Relaxed structures: Ta2NbVO10

In Ta2NbVO10, every V atom was replaced by P or Sb. Each began in the structure of Ta2NbVO10, and the atoms and the lattice relaxed within its symmetry.

Ta2NbPO10 (Pmm2), held on the lattice of Ta2NbVO10, relaxed in PBEsol:
{"group": "Pmm2", "cell": {"a": 3.731, "b": 7.307, "c": 6.132}, "sites": [["Nb", "1a", 0, 0, 0.4767], ["O", "1a", 0, 0, 0.1151], ["O", "1b", 0, 0.5, 0.7887], ["O", "1c", 0.5, 0, 0.4224], ["O", "1d", 0.5, 0.5, 0.5275], ["O", "2g", 0, 0.1579, 0.7245], ["O", "2g", 0, 0.3155, 0.3591], ["O", "2h", 0.5, 0.3055, 0.0349], ["P", "1b", 0, 0.5, 0.5078], ["Ta", "2g", 0, 0.258, 0.9995]]}
